Crystal record: MgSrZn2O4 (I-42m)

MgSrZn2O4 was modelled from MgBeZn2O4 (I-42m) by replacing Be by Sr.

How was it computed?
The geometry is from r2SCAN (VASP, 520 eV cutoff) under symmetry constraints. Single-point runs followed with the hybrid HSE06 (VASP).

Computing times, on virtual CPUs of a shared Intel Xeon server
Method | k-points | One run
r2SCAN (VASP) | 8×8×8 | 4.3 min on 2 CPUs
HSE06 (VASP) | 5×5×5 | 9.4 min on 16 CPUs
DD-PBE0 (VASP) | 5×5×5 | 9.9 min on 16 CPUs
One run is the wall time to compute the 8-atom cell from scratch, at fixed geometry with those k-points, plus any analysis of its bands, orbitals and charges, which differs between methods. One run of DD-PBE0 (VASP) leaves out the run for its permittivity.

The cell's proportions changed by 45% as it relaxed. A mobility here is the drift mobility that phonons alone allow, with no impurities, defects or alloy disorder; a Hall mobility can be 0.6 to 2 times that. It is from the Boltzmann equation at the r2SCAN geometry, with bands fitted to a separate HSE06 run and spin–orbit coupling added. The phonons and couplings are PBEsol's, as the program for them takes no meta-GGA. The phonons are adjusted to match the speeds of sound and zone-centre vibrations of r2SCAN (VASP), and PBEsol's permittivity is lowered by a rule tuned to measured ones. In tests with r2SCAN the mobility was 0.7 to 1.2 times the highest measured one for the purest crystals (Si, Ge, GaAs and InP). Across 33 crystals this ratio was typically 1.3, as it was with PBEsol, and between 0.8 and 5 in four cases out of five. A change of under about 10% can be numerical.

Where are the atoms?
data_MgSrZn2O4
_symmetry_space_group_name_H-M 'I-42m'
_symmetry_Int_Tables_number 121
_cell_length_a 5.321
_cell_length_b 5.321
_cell_length_c 7.194
_cell_angle_alpha 90
_cell_angle_beta 90
_cell_angle_gamma 90
loop_
_atom_site_label
_atom_site_fract_x
_atom_site_fract_y
_atom_site_fract_z
Sr1 0 0 0.5
O1 0.2113 0.2113 0.1579
Mg1 0 0 0
Zn1 0 0.5 0.25

What does the calculation predict?
Property | r2SCAN | HSE06
Band gap (eV) | 1.98 | 3.05
Formation energy (eV/atom) | −2.234 | n/a
Volume per atom (Å³) | 12.73 | n/a
Electron mobility at 300 K (mean over directions), in cm²/(V s) | 146 | n/a

In r2SCAN the gap is indirect; the valence edge is mainly O p and Zn d; the conduction edge is mainly Zn s and O s.

What is known of its stability?
At 0 K, r2SCAN finds no imaginary vibration at the zone centre.